Computed properties of Cd3HgZn2Se6 (P1)

This crystal was derived from Cd2ZnSe3 (Imm2) by replacing 25% of the Cd by Hg in an ordered pattern.

We optimised the atoms and lattice with plane-wave r2SCAN in our DFT code. We then ran the hybrid HSE06 (VASP) on the result. For comparison we relaxed it with PBEsol (our DFT code).

Computing times, on virtual CPUs of a shared AMD EPYC server
Method | k-points | One run
r2SCAN (our DFT code) | 5×5×4 | 3 min on 2 CPUs
PBEsol (our DFT code) | 5×5×4 | 4.3 min on 1 CPU
mBJ (VASP) | 5×5×4 | not given
CAM-B3LYP (VASP) | 3×3×2 | not given
HSE06 (VASP) | 3×3×2 | not given
One run is the wall time to compute the 12-atom cell from scratch, at fixed geometry with those k-points, plus any analysis of its bands, orbitals and charges, which differs between methods.

Spin-orbit coupling is left out of the properties listed below, though the crystal holds Hg.

Property | Method and value
Band gap (eV) | r2SCAN gives 0.85, HSE06 gives 1.36, PBEsol gives 0.34
Formation energy (eV/atom) | r2SCAN gives −0.697, PBEsol gives −0.534
Volume per atom (Å³) | r2SCAN gives 26.74, PBEsol gives 26.14
Bulk modulus (GPa) | PBEsol gives 56
Harmonic-mean electron mass (m_e) | r2SCAN gives 0.081, PBEsol gives 0.038

In r2SCAN the gap is direct in this ordered cell; the valence edge is mainly Se p. CAM-B3LYP typically makes a semiconductor's gap 2.5 eV too wide. The hybrid CAM-B3LYP in the program VASP disagrees on the band gap, giving 3.74 eV.

At 0 K, r2SCAN finds no imaginary vibration at the zone centre.

The crystal is triclinic (P1). Its primitive cell in extended XYZ format, in Å:
12
Lattice="2.1031 -6.3419 3.0089 -2.1032 -6.3406 -3.0061 4.2065 0.0014 -6.0151" pbc="T T T"
Zn 6.303 -6.34 -3.009
Zn 2.11 -6.338 -3.01
Se 4.206 -6.338 -4.35
Se 0.001 -6.359 -4.335
Se 2.103 -8.337 -1.593
Se 4.206 -2.009 -4.614
Se 2.089 -4.327 -1.614
Se 4.22 -10.667 -4.622
Hg 2.103 -10.622 -2.995
Cd 4.206 -4.268 -6.008
Cd 4.202 -8.407 -6.013
Cd 2.107 -2.071 -3.011